Crystal record: Sc4PdCo3 (R-3m)

This crystal was built from Sc4PdNi3 (R-3m) by replacing Ni by Co.

VASP relaxed the cell in r2SCAN, with PBE PAW potentials (Sc_sv, Co, Pd), a 450 eV cutoff, Gaussian smearing of 0.1 eV. That geometry also served for RPA@r2SCAN (VASP). A copy was also relaxed with PBEsol (VASP).

Computing times, on virtual CPUs of a shared Intel Xeon server
Method | k-points | One run
r2SCAN (VASP) | 10×10×10 | not given
PBEsol (VASP) | 10×10×10 | not given
RPA@r2SCAN (VASP) | n/a | not given
PBEsol+DMFT (w2dynamics) | 10×10×10 | 11 min on 16 CPUs
One run is the wall time to compute the 8-atom cell from scratch, at fixed geometry with those k-points, plus any analysis of its bands, orbitals and charges, which differs between methods. The RPA's time for a cell covers about twenty starts of its program, on the primitive cell and several k-meshes, which count as one run. DMFT's k-points and times are for primitive cells, which can have fewer atoms, and one run covers its bands and all the iterations of its loop.

The properties listed below are for a state with no moment on Co. The RPA's numerical error is about 5 meV per atom in a crystal with a clear gap and 15 in one without, or at times three times that, so it doesn't resolve smaller differences. Its formation energies count from magnetic elements whose own energies can be 0.1 to 0.2 eV per atom off. The density of states is a broadened average over interpolated bands, and can be 20% or more from the value at the Fermi level itself.

The crystal is trigonal (R-3m). Its primitive cell in JSON:
{"lattice_angstrom": [[4.4637, 0.0, 0.0], [2.2319, 3.8657, 0.0], [-2.2319, -1.2886, 7.2851]], "species": ["Sc", "Sc", "Sc", "Sc", "Co", "Co", "Co", "Pd"], "fractional": [[0.1212, 0.1212, 0.3637], [0.8788, 0.8788, 0.6363], [0.3717, 0.3717, 0.1152], [0.6283, 0.6283, 0.8848], [0.0, 0.0, 0.0], [0.2507, 0.2507, 0.7521], [0.7493, 0.7493, 0.2479], [0.5, 0.5, 0.5]]}

At 0 K, the machine-learned potential MACE-MPA-0 finds no imaginary vibration in a supercell of 32 atoms.

Method | Formation energy (eV/atom) | Volume per atom (Å³) | Density of states at E_F (states/eV per atom)
r2SCAN | −0.402 | 15.71 | 0.66
PBEsol | −0.477 | 15.25 | 0.66
RPA@r2SCAN | −0.455 | n/a | n/a

It has no band gap in r2SCAN. Dynamical mean-field theory (PBEsol+DMFT in w2dynamics; U = 7.3 eV and J = 0.88 eV on Co d; U = 5.1 eV and J = 0.7 eV on Pd d) describes the paramagnet at 600 K. Such results depend on U and J. The paramagnet is a Fermi liquid. It has a mass enhancement of 1.4 and no large unscreened d moment.